Relaxed structures: SrTiO3

The amount of V in strained SrTiO3 was varied, by putting it in place of one Ti atom in cells of 30 and 20 atoms. In each cell the atoms and the lattice normal to the strained plane relaxed.

SrTiO3 (Cm), under +0.75% of biaxial strain in the (11-20) plane, relaxed in PBE (VASP):
{"group": "Cm", "cell": {"a": 5.636, "b": 5.56, "c": 3.981, "beta": 90.19}, "sites": [["O", "2a", 0.4865, 0, 0.0165], ["O", "4b", 0.2357, 0.2499, 0.5156], ["Sr", "2a", 0.0054, 0, 0.9922], ["Ti", "2a", 0.0079, 0.5, 0.489]]}

V substituting for Ti in SrTiO3 (Cm), under +0.75% of biaxial strain in the (11-20) plane, 16.7% V, spin-polarized, relaxed in PBE (VASP):
30
Lattice="-5.6232 -3.9808 -0.0004 5.6494 -3.9808 0.001 -2.8171 -0.0006 8.2937" pbc="T T T"
Sr -0.021 -4.048 0.004
O 2.772 -3.833 0.001
Ti -2.824 -2.1 0
V 2.811 -2.085 0.005
Sr -0.006 -0.055 0.001
O -1.438 -5.902 1.369
O 1.399 -5.892 1.373
O -1.458 -1.902 1.365
O 1.382 -1.912 1.377
O -0.039 -3.904 2.741
Ti 0.015 -2.035 2.748
Ti -0.001 -6.018 2.763
Sr -2.814 -4.031 2.776
Sr 2.821 -4.031 2.786
O -5.671 -3.908 2.753
O -4.259 -5.907 4.149
O 1.376 -5.895 4.142
O -1.454 -1.925 4.138
O -1.439 -5.895 4.153
Sr -5.631 -4.031 5.523
Sr 0.002 -4.032 5.511
O -2.864 -3.907 5.545
O 2.791 -3.906 5.542
Ti -2.8 -2.037 5.542
Ti -2.822 -6.017 5.55
O -4.249 -5.905 6.93
O -1.42 -5.886 6.921
O -4.28 -1.899 6.918
O -1.438 -1.92 6.912
O -5.663 -3.943 8.288

V substituting for Ti in SrTiO3 (Cm), under +0.75% of biaxial strain in the (11-20) plane, 25% V, spin-polarized, relaxed in PBE (VASP):
20
Lattice="0.0131 -3.9808 5.522 -0.0131 3.9808 5.522 -5.6232 -3.9808 0" pbc="T T T"
O -1.452 -1.904 1.371
Sr -2.844 -0.064 2.773
O -0.037 0.079 2.762
Ti -0.033 1.948 2.76
O -4.255 -1.914 4.146
O -1.439 -1.916 4.148
O -4.231 -5.886 4.151
O -2.845 -3.836 5.522
V -2.84 -2.084 5.522
Sr -0.041 -0.059 5.522
O -2.854 0.042 5.522
Ti -2.851 1.884 5.522
Sr -0.029 3.923 5.522
O -4.231 -5.886 6.893
O -4.255 -1.914 6.898
O -1.439 -1.916 6.896
Sr -2.844 -0.064 8.271
O -0.037 0.079 8.282
Ti -0.033 1.948 8.284
O -1.452 -1.904 9.673
